Relaxed structures: Ba2FeTaO6

One point defect at a time was put into Ba2FeTaO6: O vacancy (next to 2 Ta); Ba vacancy. The perfect cell has 30 atoms. Its lattice was held, and the atoms relaxed.

A neutral O vacancy (next to 2 Ta) in Ba2FeTaO6 (P4/mmm), 30-atom cell, spin-polarized, not the ground state, relaxed in PBE (VASP):
29
Lattice="0 0 -5.6938 -8.4882 0 0 0 8.5408 2.8469" pbc="T T T"
Ba -1.919 0.01 -5.673
O -8.452 1.539 -4.318
O -4.501 1.505 -4.286
O -6.312 0.001 -2.826
Ta -4.35 0.046 -2.826
Fe -0.019 0.048 -2.826
O -2.398 0.21 -2.826
Ba -6.619 2.894 -2.826
Ba -1.846 2.893 -2.826
O -2.399 5.576 -2.826
Ta -4.35 5.741 -2.826
Fe -0.02 5.739 -2.826
O -6.312 5.786 -2.826
Ba -6.655 8.527 -2.826
O -4.501 1.505 -1.367
O -4.502 4.281 -1.367
O -4.275 7.164 -1.403
O -0.114 7.164 -1.403
O -8.452 1.539 -1.335
O -8.453 4.248 -1.335
Fe -8.399 2.893 0.021
Ta -4.203 2.894 0.021
O -2.381 2.894 0.021
Ba -6.656 5.8 0.021
Ba -1.919 5.777 0.021
O -8.453 4.248 1.376
O -4.502 4.281 1.408
O -4.275 7.164 1.444
O -0.114 7.164 1.444

A neutral Ba vacancy in Ba2FeTaO6 (P4/mmm), 30-atom cell, spin-polarized, not the ground state, relaxed in PBE (VASP):
{"group": "Cmm2", "cell": {"a": 5.694, "b": 17.082, "c": 8.488}, "sites": [["Ba", "2a", 0, 0, 0.2136], ["Ba", "4e", 0, 0.3309, 0.2276], ["Ba", "4e", 0, 0.335, 0.7633], ["Fe", "2b", 0, 0.5, 0.9661], ["Fe", "4e", 0, 0.1626, 0.9736], ["O", "2b", 0, 0.5, 0.2736], ["O", "2b", 0, 0.5, 0.7494], ["O", "4c", 0.25, 0.25, 0.5096], ["O", "4c", 0.25, 0.25, 0.995], ["O", "4e", 0, 0.1671, 0.2769], ["O", "4e", 0, 0.1711, 0.746], ["O", "8f", 0.2445, 0.4154, 0.5064], ["O", "8f", 0.2462, 0.0882, 0.0014], ["Ta", "2b", 0, 0.5, 0.5007], ["Ta", "4e", 0, 0.1642, 0.504]]}
